Relaxed structures: Cu2MoSe4

In Cu2MoSe4, a fraction x of the Mo atoms was replaced by W. Every composition used one cell of 14 atoms with 2 of these sites, and the atoms and the lattice relaxed.

Cu2MoSe4 (P-42m), relaxed in rev-vdW-DF2 (Quantum ESPRESSO):
{"group": "P-42m", "cell": {"a": 5.502, "c": 5.464}, "sites": [["Cu", "2e", 0, 0.5, 0], ["Mo", "1a", 0, 0, 0], ["Se", "4n", 0.2441, 0.2441, 0.7386]]}

Cu2MoSe4 (P-42m), relaxed in LDA (GPAW):
{"group": "P-42m", "cell": {"a": 5.403, "c": 5.317}, "sites": [["Cu", "2e", 0, 0.5, 0], ["Mo", "1a", 0, 0, 0], ["Se", "4n", 0.2456, 0.2456, 0.7359]]}

Cu4MoWSe8 (I-4m2), relaxed in rev-vdW-DF2 (Quantum ESPRESSO):
{"group": "I-4m2", "cell": {"a": 7.791, "c": 10.959}, "sites": [["Cu", "8g", 0.2494, 0.2494, 0.5], ["Mo", "2b", 0, 0, 0.5], ["Se", "8i", 0, 0.2438, 0.1309], ["Se", "8i", 0, 0.2439, 0.6302], ["W", "2a", 0, 0, 0]]}

Cu4MoWSe8 (I-4m2), relaxed in LDA (GPAW):
{"group": "I-4m2", "cell": {"a": 7.654, "c": 10.678}, "sites": [["Cu", "8g", 0.2495, 0.2495, 0.5], ["Mo", "2b", 0, 0, 0.5], ["Se", "8i", 0, 0.2453, 0.132], ["Se", "8i", 0, 0.2454, 0.6313], ["W", "2a", 0, 0, 0]]}

Cu2WSe4 (P-42m), relaxed in r2SCAN+rVV10 (VASP):
{"group": "P-42m", "cell": {"a": 5.522, "c": 5.515}, "sites": [["Cu", "2e", 0, 0.5, 0], ["Se", "4n", 0.243, 0.243, 0.744], ["W", "1a", 0, 0, 0]]}

Cu2WSe4 (P-42m), relaxed in rev-vdW-DF2 (Quantum ESPRESSO):
{"group": "P-42m", "cell": {"a": 5.517, "c": 5.496}, "sites": [["Cu", "2e", 0, 0.5, 0], ["Se", "4n", 0.2436, 0.2436, 0.7393], ["W", "1a", 0, 0, 0]]}

Cu2WSe4 (P-42m), relaxed in LDA (GPAW):
{"group": "P-42m", "cell": {"a": 5.421, "c": 5.362}, "sites": [["Cu", "2e", 0, 0.5, 0], ["Se", "4n", 0.245, 0.245, 0.7374], ["W", "1a", 0, 0, 0]]}
